Relaxed structures: Nb2S

In Nb2S, one S atom in 12 (site 1 of 2) was replaced by N, Cl or Se. All runs used one cell of 36 atoms, in which the atoms and the lattice relaxed.

N substituting for S (site 1 of 2) in Nb2S (C2/m), 1 in 12, relaxed in r2SCAN:
36
Lattice="6.8825 -5.0202 -0.0992 6.8825 5.0202 -0.0992 -0.5795 0 9.0786" pbc="T T T"
Nb 9.664 -1.673 0.807
Nb 9.68 1.664 0.931
Nb 2.798 0.01 1.031
S 11.562 -0.012 1.146
S 4.679 1.685 1.245
S 4.69 -1.673 1.272
S 7.797 -3.343 1.536
S 7.797 -0.004 1.536
S 7.805 3.347 1.571
Nb 5.441 -3.359 3.077
Nb 5.441 0.013 3.077
Nb 5.443 3.347 3.052
Nb 9.958 -0.014 3.257
Nb 3.077 -1.673 3.383
Nb 7.76 -1.673 3.397
Nb 3.076 1.687 3.356
Nb 7.758 1.662 3.413
Nb 0.876 0.011 3.512
Nb 12.337 0.015 5.416
Nb 5.436 -1.673 5.516
Nb 10.16 -1.673 5.473
Nb 5.455 1.658 5.515
Nb 10.104 1.667 5.523
Nb 3.222 0.006 5.622
Nb 7.747 3.347 5.809
Nb 7.805 -3.222 5.899
Nb 7.805 -0.125 5.899
S 5.331 -3.343 7.37
N 8.837 -1.673 7.363
S 5.331 -0.003 7.37
S 5.346 3.347 7.36
S 8.441 1.667 7.631
S 1.558 0.007 7.731
Nb 10.271 -0.074 7.849
Nb 3.461 -1.673 7.948
Nb 3.389 1.747 7.948

N substituting for S (site 1 of 2) in Nb2S (C2/m), 1 in 12, relaxed in PBEsol:
36
Lattice="6.7943 -4.9722 -0.0445 6.7943 4.9722 -0.0445 -0.501 0 9.0029" pbc="T T T"
Nb 9.527 -1.657 0.888
Nb 9.547 1.654 1.024
Nb 2.753 0.003 1.068
S 11.425 -0.012 1.196
S 4.631 1.67 1.24
S 4.647 -1.657 1.265
S 7.687 -3.307 1.608
S 7.687 -0.008 1.608
S 7.696 3.315 1.641
Nb 5.384 -3.329 3.04
Nb 5.384 0.014 3.04
Nb 5.385 3.315 3.021
Nb 9.851 -0.017 3.314
Nb 3.063 -1.657 3.387
Nb 3.057 1.674 3.358
Nb 7.678 -1.657 3.46
Nb 0.886 0.013 3.516
Nb 7.68 1.645 3.471
Nb 12.221 0.017 5.435
Nb 5.414 -1.657 5.489
Nb 10.073 -1.657 5.514
Nb 5.426 1.64 5.48
Nb 3.225 0.004 5.598
Nb 10.019 1.653 5.553
Nb 7.692 3.315 5.879
Nb 7.756 -3.19 5.981
Nb 7.756 -0.125 5.981
S 5.352 -3.313 7.327
S 5.352 -0.002 7.327
S 5.374 3.315 7.31
N 8.773 -1.657 7.418
S 1.601 0.003 7.717
S 8.396 1.654 7.673
Nb 10.237 -0.064 7.842
Nb 3.5 -1.657 7.895
Nb 3.443 1.721 7.887

Cl substituting for S (site 1 of 2) in Nb2S (C2/m), 1 in 12, relaxed in r2SCAN:
36
Lattice="6.8801 -5.0464 0.0145 6.8801 5.0464 0.0145 -0.428 0 9.1674" pbc="T T T"
Nb 2.879 0.008 1.094
Nb 9.759 1.674 1.108
Nb 9.795 -1.682 1.177
S 4.759 -1.682 1.313
S 11.666 0.008 1.328
S 4.786 1.674 1.314
S 7.887 -3.359 1.749
S 7.887 -0.005 1.749
S 7.884 3.364 1.745
Nb 5.521 -3.356 3.162
Nb 5.521 -0.008 3.162
Nb 5.526 3.364 3.168
Nb 3.162 -1.682 3.459
Nb 10.046 -0.001 3.477
Nb 3.166 1.683 3.463
Nb 7.83 -1.682 3.597
Nb 0.958 0.004 3.567
Nb 7.838 1.678 3.582
Nb 5.49 -1.682 5.604
Nb 12.376 -0.003 5.608
Nb 5.496 1.685 5.593
Nb 10.152 -1.682 5.744
Nb 3.291 0.004 5.719
Nb 10.172 1.678 5.734
Nb 7.781 -3.417 5.988
Nb 7.781 0.053 5.988
Nb 7.818 3.364 6.039
S 5.453 3.364 7.434
S 5.46 -3.374 7.452
S 5.46 0.009 7.452
S 1.693 0.016 7.864
S 8.573 1.666 7.879
Cl 8.466 -1.682 7.965
Nb 3.571 -1.682 8.086
Nb 10.477 0 8.094
Nb 3.597 1.682 8.079

Cl substituting for S (site 1 of 2) in Nb2S (C2/m), 1 in 12, relaxed in PBEsol:
36
Lattice="6.7962 -4.9913 0.034 6.7962 4.9913 0.034 -0.3967 0 9.0929" pbc="T T T"
Nb 2.815 0.006 1.109
Nb 9.611 1.658 1.143
Nb 9.642 -1.664 1.201
S 4.697 -1.664 1.296
S 11.515 0.007 1.328
S 4.719 1.657 1.294
S 7.763 -3.325 1.768
S 7.763 -0.003 1.768
S 7.761 3.328 1.764
Nb 5.444 -3.32 3.111
Nb 5.444 -0.007 3.111
Nb 5.447 3.328 3.112
Nb 3.124 -1.664 3.445
Nb 3.129 1.664 3.447
Nb 9.925 0 3.481
Nb 7.733 -1.664 3.604
Nb 0.942 0.003 3.558
Nb 7.739 1.661 3.592
Nb 5.456 -1.664 5.565
Nb 12.258 0 5.586
Nb 5.462 1.663 5.552
Nb 10.06 -1.664 5.714
Nb 3.277 0.004 5.679
Nb 10.073 1.66 5.713
Nb 7.731 -3.373 6.009
Nb 7.731 0.045 6.009
Nb 7.762 3.328 6.058
S 5.441 -3.337 7.402
S 5.441 0.01 7.402
S 5.435 3.328 7.381
S 1.701 0.012 7.828
Cl 8.412 -1.664 7.941
S 8.497 1.652 7.862
Nb 3.58 -1.664 8.017
Nb 10.394 -0.001 8.042
Nb 3.598 1.665 8.008

Se substituting for S (site 1 of 2) in Nb2S (C2/m), 1 in 12, relaxed in r2SCAN:
36
Lattice="6.8846 -5.0604 0.0076 6.8846 5.0604 0.0076 -0.4376 0 9.1789" pbc="T T T"
Nb 2.874 0 1.099
Nb 9.759 1.687 1.106
Nb 9.776 -1.687 1.171
S 4.764 -1.687 1.308
S 11.658 0.006 1.321
S 4.774 1.681 1.314
S 7.887 3.374 1.743
S 7.888 -3.376 1.761
S 7.888 0.002 1.761
Nb 5.519 -3.37 3.158
Nb 5.519 -0.004 3.158
Nb 5.521 3.374 3.162
Nb 3.161 -1.687 3.457
Nb 10.047 0.006 3.473
Nb 3.162 1.681 3.466
Nb 7.835 -1.687 3.597
Nb 0.953 -0.005 3.578
Nb 7.837 1.692 3.585
Nb 5.496 -1.687 5.594
Nb 12.375 -0.009 5.603
Nb 5.49 1.696 5.595
Nb 10.163 -1.687 5.736
Nb 3.292 -0.001 5.72
Nb 10.177 1.688 5.728
Nb 7.804 -3.415 5.998
Nb 7.804 0.042 5.998
Nb 7.82 3.374 6.034
S 5.445 -3.381 7.43
S 5.445 0.008 7.43
S 5.448 3.374 7.442
Se 8.435 -1.687 7.934
S 1.699 -0.007 7.872
S 8.583 1.694 7.88
Nb 3.59 -1.687 8.088
Nb 10.482 0.012 8.101
Nb 3.597 1.675 8.093

Se substituting for S (site 1 of 2) in Nb2S (C2/m), 1 in 12, relaxed in PBEsol:
36
Lattice="6.8005 -5.005 0.0334 6.8005 5.005 0.0334 -0.3979 0 9.1086" pbc="T T T"
Nb 2.818 0 1.116
Nb 9.618 1.668 1.149
Nb 9.637 -1.668 1.216
S 4.707 -1.668 1.294
S 11.518 0.006 1.333
S 4.717 1.663 1.3
S 7.773 -3.339 1.788
S 7.773 0.002 1.788
S 7.771 3.337 1.77
Nb 5.447 -3.333 3.113
Nb 5.447 -0.004 3.113
Nb 5.449 3.337 3.115
Nb 3.128 -1.668 3.446
Nb 9.931 0.006 3.49
Nb 3.13 1.662 3.456
Nb 7.742 -1.668 3.615
Nb 0.944 -0.006 3.57
Nb 7.744 1.674 3.604
Nb 5.461 -1.668 5.556
Nb 12.255 -0.01 5.592
Nb 5.455 1.678 5.559
Nb 10.065 -1.668 5.727
Nb 3.281 -0.001 5.687
Nb 10.081 1.669 5.72
Nb 7.747 -3.381 6.022
Nb 7.747 0.044 6.022
Nb 7.765 3.337 6.062
S 5.434 -3.344 7.383
S 5.434 0.007 7.383
S 5.434 3.337 7.397
S 1.712 -0.005 7.842
Se 8.358 -1.668 7.933
S 8.512 1.674 7.875
Nb 3.603 -1.668 8.025
Nb 3.608 1.658 8.032
Nb 10.408 0.01 8.065
